Relaxed structures: Mn2GeBr6

In Mn2GeBr6, one Br atom in 24 (next to 2 Ge and 1 Mn) was replaced by S, Se or Te. All runs used one cell of 36 atoms, in which the atoms and the lattice relaxed.

S substituting for Br (next to 2 Ge and 1 Mn) in Mn2GeBr6 (C2/m), 1 in 24, spin-polarized, relaxed in r2SCAN+rVV10:
36
Lattice="-8.3945 5.7969 -0.3031 -6.4552 -1.93 -7.7706 -1.9316 -7.722 7.4638" pbc="T T T"
Br -15.282 1.815 -6.053
Mn -12.718 1.946 -5.468
Br -10.061 -1.944 -4.72
Br -10.129 1.962 -4.725
Br -13.088 -0.021 -3.631
Br -4.778 -1.914 -3.356
Mn -10.544 -3.858 -2.92
Mn -10.506 0.014 -2.903
Mn -10.589 3.875 -2.921
Br -7.951 0.004 -2.282
Br -7.949 -4.032 -2.236
S -8.075 -7.692 -2.068
Br -11.027 -1.939 -1.108
Br -11.056 1.948 -1.105
Br -10.98 -5.768 -1.045
Br -2.721 0.002 -0.835
Ge -8.368 -6.018 -0.532
Ge -8.388 1.998 -0.257
Ge -8.375 -1.94 -0.245
Br -14.132 -3.827 0.21
Br -5.825 -5.802 0.425
Br -5.703 -1.931 0.538
Br -5.71 1.938 0.518
Br -8.84 -7.562 1.609
Br -8.807 -3.86 1.609
Br -8.805 -0.035 1.644
Mn -6.245 -7.707 2.3
Mn -6.274 -3.869 2.311
Mn -6.186 0.007 2.328
Br -12.05 -1.907 2.719
Br -3.672 -3.871 3.036
Br -6.636 -5.778 4.122
Br -6.66 -1.926 4.149
Mn -3.989 -5.797 4.869
Br -9.911 -3.765 5.184
Ge -1.961 -7.586 7.323

S substituting for Br (next to 2 Ge and 1 Mn) in Mn2GeBr6 (C2/m), 1 in 24, spin-polarized, relaxed in rVV10:
36
Lattice="-8.3198 5.8866 -0.3701 -6.4532 -1.9583 -7.9162 -1.8675 -7.855 7.5558" pbc="T T T"
Br -6.89 -3.944 -5.909
Br -6.874 0.024 -5.906
Mn -12.648 1.976 -5.635
Br -10.014 -1.957 -4.87
Br -10.032 1.966 -4.883
Br -13.062 -0.004 -3.769
Br -4.739 -1.944 -3.426
Mn -10.473 -3.901 -3.056
Mn -10.471 3.896 -3.056
Mn -10.458 0.005 -3.022
Br -7.882 -3.939 -2.386
Br -7.879 -0.001 -2.36
Br -11.043 -5.923 -1.231
Br -10.994 -1.978 -1.209
Br -11.023 1.975 -1.226
Br -2.715 0.014 -0.849
Ge -8.334 -6.02 -0.523
Ge -8.311 -1.997 -0.336
Ge -8.329 1.996 -0.321
Br -13.917 -3.909 0.115
Br -5.618 -5.91 0.489
Br -5.588 -1.966 0.513
Br -5.626 1.959 0.496
Br -8.763 -0.008 1.647
Br -8.728 -3.907 1.663
Mn -6.152 -7.871 2.255
Mn -6.169 -3.927 2.265
Mn -6.168 0.005 2.32
Br -11.867 -1.91 2.757
Br -3.567 -3.969 3.1
Br -6.612 -1.964 4.147
Br -6.449 -5.896 4.199
Mn -3.96 -5.892 4.975
Br -9.745 -3.927 5.174
S -1.772 -5.891 5.611
Ge -1.885 -7.718 7.389

Se substituting for Br (next to 2 Ge and 1 Mn) in Mn2GeBr6 (C2/m), 1 in 24, spin-polarized, relaxed in r2SCAN+rVV10:
36
Lattice="-8.3403 5.8235 -0.2969 -6.4085 -1.9413 -7.8317 -1.9273 -7.7601 7.5304" pbc="T T T"
Br -15.183 1.847 -6.116
Br -6.844 0.019 -5.856
Mn -12.634 1.945 -5.496
Br -10.047 1.951 -4.758
Br -10.011 -1.94 -4.747
Br -13.026 -0.017 -3.653
Br -4.711 -1.928 -3.392
Mn -10.468 -3.86 -2.942
Mn -10.448 0.007 -2.917
Mn -10.485 3.859 -2.945
Br -7.906 -3.901 -2.277
Br -7.901 0.002 -2.263
Br -11.017 -5.858 -1.159
Br -10.968 -1.955 -1.114
Br -11.002 1.957 -1.13
Br -2.684 0.035 -0.861
Ge -8.358 -5.932 -0.422
Ge -8.324 -1.971 -0.271
Ge -8.342 1.978 -0.237
Br -14.012 -3.869 0.224
Br -5.68 -5.834 0.53
Br -5.632 -1.935 0.56
Br -5.674 1.943 0.552
Br -8.754 -3.799 1.719
Br -8.76 -0.005 1.659
Mn -6.204 -7.78 2.284
Mn -6.213 -3.871 2.299
Mn -6.176 0.007 2.352
Br -11.964 -1.89 2.824
Br -3.631 -3.929 3.118
Br -6.536 -5.821 4.185
Br -6.621 -1.934 4.165
Mn -4.06 -5.823 4.924
Br -9.845 -3.851 5.263
Se -1.687 -5.82 5.563
Ge -1.953 -7.652 7.395

Se substituting for Br (next to 2 Ge and 1 Mn) in Mn2GeBr6 (C2/m), 1 in 24, spin-polarized, relaxed in rVV10:
36
Lattice="-8.3086 5.8983 -0.3708 -6.447 -1.9629 -7.9503 -1.8638 -7.8719 7.5894" pbc="T T T"
Br -6.885 -3.989 -5.912
Br -6.874 0.018 -5.932
Mn -12.634 1.971 -5.644
Br -9.994 -1.964 -4.88
Br -10.022 1.973 -4.891
Br -13.042 -0.014 -3.783
Br -4.742 -1.953 -3.443
Mn -10.458 -3.913 -3.064
Mn -10.466 3.907 -3.057
Mn -10.441 0.004 -3.033
Br -7.873 -3.941 -2.376
Br -7.868 -0.002 -2.363
Br -11.029 -5.951 -1.266
Br -10.986 -1.985 -1.221
Br -11.012 1.975 -1.236
Br -2.712 0.026 -0.88
Ge -8.316 -6.007 -0.486
Ge -8.303 -1.997 -0.337
Ge -8.316 1.996 -0.319
Br -13.909 -3.929 0.128
Br -5.623 -5.916 0.5
Br -5.581 -1.965 0.522
Br -5.613 1.963 0.512
Br -8.747 -0.006 1.639
Br -8.729 -3.876 1.692
Mn -6.16 -7.892 2.27
Mn -6.175 -3.925 2.281
Mn -6.148 0.005 2.327
Br -11.871 -1.922 2.759
Br -3.578 -3.969 3.101
Br -6.477 -5.907 4.196
Br -6.602 -1.958 4.165
Mn -3.985 -5.905 4.96
Br -9.736 -3.94 5.214
Se -1.616 -5.902 5.557
Ge -1.872 -7.766 7.457

Te substituting for Br (next to 2 Ge and 1 Mn) in Mn2GeBr6 (C2/m), 1 in 24, spin-polarized, relaxed in r2SCAN+rVV10:
36
Lattice="-8.331 5.8517 -0.2942 -6.4019 -1.9505 -7.8957 -1.9268 -7.7944 7.5968" pbc="T T T"
Br -15.164 1.787 -6.116
Br -6.849 0.007 -5.906
Mn -12.617 1.935 -5.518
Br -9.982 -1.955 -4.76
Br -10.033 1.965 -4.778
Br -12.99 -0.031 -3.68
Br -4.713 -1.953 -3.432
Mn -10.446 -3.884 -2.953
Mn -10.477 3.887 -2.966
Mn -10.418 0.008 -2.933
Br -7.892 -3.909 -2.251
Br -7.885 0.006 -2.263
Br -11.022 -5.9 -1.226
Br -10.984 1.968 -1.151
Br -10.958 -1.962 -1.129
Br -2.693 0.063 -0.938
Ge -8.344 -5.908 -0.345
Ge -8.316 -1.968 -0.263
Ge -8.327 1.983 -0.23
Br -14.038 -3.903 0.243
Br -5.717 -5.847 0.544
Br -5.62 -1.939 0.581
Br -5.652 1.953 0.582
Br -8.734 0.001 1.655
Br -8.763 -3.739 1.772
Mn -6.226 -7.82 2.322
Mn -6.227 -3.864 2.331
Mn -6.139 0.008 2.364
Br -11.988 -1.911 2.821
Br -3.651 -3.937 3.129
Br -6.609 -5.838 4.175
Br -6.605 -1.919 4.198
Mn -4.132 -5.843 4.915
Br -9.839 -3.876 5.346
Te -9.812 0.006 5.25
Ge -1.943 -7.741 7.534

Te substituting for Br (next to 2 Ge and 1 Mn) in Mn2GeBr6 (C2/m), 1 in 24, spin-polarized, relaxed in rVV10:
36
Lattice="-8.3162 5.9349 -0.347 -6.4366 -1.9782 -8.0105 -1.8599 -7.8814 7.6386" pbc="T T T"
Br -15.19 1.845 -6.264
Br -6.888 0.001 -5.971
Mn -12.628 1.973 -5.655
Br -9.963 -1.972 -4.885
Br -10.018 1.993 -4.899
Br -13.007 -0.022 -3.806
Br -4.745 -1.983 -3.481
Mn -10.443 -3.92 -3.054
Mn -10.473 3.94 -3.07
Mn -10.418 0.015 -3.042
Br -7.864 -3.939 -2.358
Br -7.859 0.016 -2.357
Br -11.035 -5.947 -1.297
Br -10.979 -1.974 -1.223
Br -11.005 1.996 -1.242
Br -2.727 0.061 -0.953
Ge -8.327 -5.974 -0.419
Ge -8.293 -1.986 -0.334
Ge -8.313 2.017 -0.308
Br -13.944 -3.931 0.156
Br -5.646 -5.909 0.518
Br -5.561 -1.958 0.541
Br -5.602 1.988 0.546
Br -8.722 0.004 1.627
Br -8.734 -3.811 1.741
Mn -6.175 -7.909 2.294
Mn -6.184 -3.912 2.304
Mn -6.105 0.018 2.332
Br -11.908 -1.923 2.76
Br -3.592 -3.981 3.136
Br -6.545 -5.904 4.188
Br -6.58 -1.936 4.186
Mn -4.051 -5.904 4.951
Te -9.747 0.032 5.182
Br -9.75 -3.916 5.291
Ge -1.881 -7.819 7.575
